Relaxed structures: La6Ru2Zn

Films of La6Ru2Zn with (010) faces were cut to different thicknesses. Each has the bulk's composition, and bare surfaces. Indices refer to the conventional cell of the ordered crystal (C2/m). The in-plane lattice was held at the bulk's, and all atoms relaxed.

The (010) surface of La6Ru2Zn (C2/m), 5.2 Å film, relaxed in r2SCAN:
18
Lattice="9.2425 -0.0118 0 -1.7096 10.3288 0 0 0 15.6136" pbc="T T F"
La 5.299 3.534 6.011
La 2.234 6.783 6.011
La 2.841 0.324 6.228
La 4.692 9.993 6.228
La 0.904 3.206 6.68
La 6.629 7.111 6.68
Zn 0 0 7.419
Ru 3.274 3.759 7.587
Ru 4.259 6.558 7.587
Ru 5.114 1.394 8.027
Ru 2.419 8.923 8.027
Zn -0.855 5.164 8.195
La 7.484 1.947 8.933
La 0.049 8.37 8.933
La 5.546 4.829 9.386
La 1.987 5.488 9.386
La 3.088 1.618 9.603
La 4.445 8.699 9.603

The (010) surface of La6Ru2Zn (C2/m), 5.2 Å film, relaxed in PBEsol:
18
Lattice="9.0865 -0.0014 0 -1.6695 9.9917 0 0 0 15.6136" pbc="T T F"
La 5.338 3.415 6.071
La 2.079 6.575 6.071
La 2.822 0.356 6.216
La 4.595 9.634 6.216
La 0.844 3.126 6.666
La 6.573 6.864 6.666
Zn 0 0 7.313
Ru 3.21 3.63 7.535
Ru 4.207 6.36 7.535
Ru 5.042 1.364 8.079
Ru 2.375 8.626 8.079
Zn -0.835 4.996 8.301
La 7.408 1.869 8.947
La 0.009 8.122 8.947
La 5.43 4.638 9.398
La 1.987 5.352 9.398
La 2.914 1.579 9.542
La 4.503 8.411 9.542

The (010) surface of La6Ru2Zn (C2/m), 7.8 Å film, relaxed in r2SCAN:
27
Lattice="9.2425 -0.0118 0 -1.7096 10.3288 0 0 0 18.2271" pbc="T T F"
La 5.833 0.847 6.344
La 1.7 9.47 6.344
La 0.851 2.07 6.386
La 5.328 4.224 6.432
La 2.205 6.093 6.432
La 6.682 8.247 6.386
Ru 3.122 2.464 6.724
Ru 4.411 7.853 6.724
Zn -0.855 5.164 7.02
Zn 0 0 9.114
La 3.088 0.74 9.114
Ru 5.142 2.766 9.114
La 7.571 2.909 9.114
La 2.158 4.122 9.114
La 5.375 6.196 9.114
La -0.038 7.408 9.114
Ru 2.391 7.551 9.114
La 4.445 9.577 9.114
Zn -0.855 5.164 11.207
Ru 3.122 2.464 11.503
Ru 4.411 7.853 11.503
La 0.851 2.07 11.841
La 5.328 4.224 11.795
La 2.205 6.093 11.795
La 6.682 8.247 11.841
La 5.833 0.847 11.883
La 1.7 9.47 11.883

The (010) surface of La6Ru2Zn (C2/m), 7.8 Å film, relaxed in PBEsol:
27
Lattice="9.0865 -0.0014 0 -1.6695 9.9917 0 0 0 18.2271" pbc="T T F"
La 5.292 4.19 6.295
La 2.125 5.8 6.295
La 5.738 0.836 6.386
La 1.679 9.154 6.386
La 0.805 1.985 6.495
La 6.612 8.006 6.495
Ru 3.108 2.508 6.772
Ru 4.309 7.483 6.772
Zn -0.835 4.996 7.066
Zn 0 0 9.114
La 3.079 0.738 9.114
Ru 4.983 2.821 9.114
La 7.437 2.778 9.114
La 2.066 4.125 9.114
La 5.351 5.865 9.114
La -0.02 7.213 9.114
Ru 2.434 7.169 9.114
La 4.338 9.253 9.114
Zn -0.835 4.996 11.161
Ru 3.108 2.508 11.455
Ru 4.309 7.483 11.455
La 0.805 1.985 11.732
La 6.612 8.006 11.732
La 5.738 0.836 11.841
La 1.679 9.154 11.841
La 5.292 4.19 11.932
La 2.125 5.8 11.932

The (010) surface of La6Ru2Zn (C2/m), 10.5 Å film, relaxed in r2SCAN:
36
Lattice="9.2425 -0.0118 0 -1.7096 10.3288 0 0 0 20.8407" pbc="T T F"
La 0.936 2.147 6.332
La 6.597 8.17 6.332
La 5.918 0.869 6.389
La 5.345 4.285 6.442
La 2.187 6.032 6.442
La 1.615 9.448 6.389
Ru 3.233 2.404 6.643
Ru 4.3 7.913 6.643
Zn -0.855 5.164 6.707
Zn 0 0 8.798
Ru 5.326 2.829 8.932
Ru 2.207 7.488 8.932
La 7.71 3.141 9.048
La -0.178 7.176 9.048
La 3.052 0.673 9.12
La 4.481 9.644 9.12
La 2.452 3.927 9.198
La 5.081 6.39 9.198
La 5.935 1.225 11.643
La 1.597 9.092 11.643
La 5.336 4.479 11.721
La 2.197 5.838 11.721
La 0.677 2.011 11.793
La 6.856 8.306 11.793
Ru 3.062 2.324 11.909
Ru 4.471 7.993 11.909
Zn -0.855 5.164 12.043
Zn 0 0 14.134
Ru 5.155 2.749 14.198
Ru 2.378 7.568 14.198
La 3.042 0.867 14.399
La 4.491 9.45 14.399
La 7.452 3.006 14.508
La 2.47 4.283 14.452
La 5.063 6.034 14.452
La 0.081 7.311 14.508

The (010) surface of La6Ru2Zn (C2/m), 10.5 Å film, relaxed in PBEsol:
36
Lattice="9.0865 -0.0014 0 -1.6695 9.9917 0 0 0 20.8407" pbc="T T F"
La 5.829 0.851 6.448
La 0.846 2.028 6.404
La 6.571 7.962 6.404
La 1.588 9.139 6.448
La 5.252 4.201 6.469
La 2.165 5.789 6.469
Ru 3.174 2.355 6.683
Zn -0.835 4.996 6.748
Ru 4.243 7.635 6.683
Zn 0 0 8.893
Ru 5.191 2.737 8.982
Ru 2.226 7.253 8.982
La 3.004 0.639 9.143
La 7.605 3.048 9.087
La -0.188 6.942 9.087
La 4.413 9.351 9.143
La 2.363 3.823 9.196
La 5.054 6.167 9.196
La 5.889 1.171 11.645
La 1.528 8.819 11.645
La 5.247 4.355 11.698
La 2.17 5.635 11.698
La 0.647 1.946 11.754
La 6.77 8.044 11.754
Ru 3.06 2.258 11.859
Zn -0.835 4.996 11.948
Ru 4.357 7.733 11.859
Zn 0 0 14.092
Ru 5.077 2.639 14.157
Ru 2.34 7.351 14.157
La 2.999 0.793 14.372
La 7.406 2.966 14.437
La 2.423 4.143 14.393
La 4.994 5.847 14.393
La 0.011 7.024 14.437
La 4.417 9.197 14.372
